Relaxed structures: Sc2FeRuCo4C2

In Sc2FeRuCo4C2, every Fe atom was replaced by Mn, Rh or Ir. Each began in the structure of Sc2FeRuCo4C2, and the atoms and the lattice relaxed within its symmetry.

Sc2MnRuCo4C2 (I4/mmm), spin-polarized, relaxed in PBEsol (VASP):
{"group": "I4/mmm", "cell": {"a": 5.351, "c": 7.833}, "sites": [["C", "4e", 0, 0, 0.2411], ["Co", "8f", 0.25, 0.25, 0.25], ["Mn", "2a", 0, 0, 0], ["Ru", "2b", 0, 0, 0.5], ["Sc", "4c", 0, 0.5, 0]]}

Sc2RuRhCo4C2 (I4/mmm), spin-polarized, relaxed in PBEsol (VASP):
{"group": "I4/mmm", "cell": {"a": 5.355, "c": 8.038}, "sites": [["C", "4e", 0, 0, 0.2514], ["Co", "8f", 0.25, 0.25, 0.25], ["Rh", "2a", 0, 0, 0], ["Ru", "2b", 0, 0, 0.5], ["Sc", "4c", 0, 0.5, 0]]}

Sc2IrRuCo4C2 (I4/mmm), spin-polarized, relaxed in PBEsol (VASP):
{"group": "I4/mmm", "cell": {"a": 5.384, "c": 8.015}, "sites": [["C", "4e", 0, 0, 0.2528], ["Co", "8f", 0.25, 0.25, 0.25], ["Ir", "2a", 0, 0, 0], ["Ru", "2b", 0, 0, 0.5], ["Sc", "4c", 0, 0.5, 0]]}
